NbSbBr (P3m1)

This crystal was modelled from NbAsBr (P3m1; itself made from NbSe2 by substitution) by replacing As by Sb.

Method
Structure relaxed by PBE+D3(BJ) in the program VASP. Also run on that structure: r2SCAN+rVV10 (VASP).

Computing times, on virtual CPUs of a shared server
Method | k-points | One run
PBE+D3(BJ) (VASP) | 12×12×6 | 54 s on 1 CPU
r2SCAN+rVV10 (VASP) | 12×12×6 | 4.3 min on 1 CPU
One run is the wall time to compute the 3-atom cell from scratch, at fixed geometry with those k-points, plus any analysis of its bands, orbitals and charges, which differs between methods.

The cell's proportions changed by 29% as it relaxed. A machine-learned potential finds that this structure, once disturbed, distorts and gains at least 16 meV per atom. The density of states is a broadened average over interpolated bands, and can be 20% or more from the value at the Fermi level itself. The formation energy's elemental references include the Br2 molecule. The Fermi velocity is from interpolated bands, which at times puts it 10 to 20% too low.

Structure
data_NbSbBr
_symmetry_space_group_name_H-M 'P3m1'
_symmetry_Int_Tables_number 156
_cell_length_a 3.243
_cell_length_b 3.243
_cell_length_c 7.584
_cell_angle_alpha 90
_cell_angle_beta 90
_cell_angle_gamma 120
loop_
_atom_site_label
_atom_site_fract_x
_atom_site_fract_y
_atom_site_fract_z
Sb1 0.6667 0.3333 0.2833
Br1 0 0 0.7366
Nb1 0.3333 0.6667 0.9801

Properties
Method | Formation energy (eV/atom) | Volume per atom (Å³) | Density of states at E_F (states/eV per atom) | Mean Fermi velocity (10⁵ m/s)
PBE+D3(BJ) | −0.382 | 23.03 | 0.66 | 3.7
r2SCAN+rVV10 | n/a | n/a | 0.60 | 4.0

It has no band gap in PBE+D3(BJ), and the states at the Fermi level are mainly Nb d.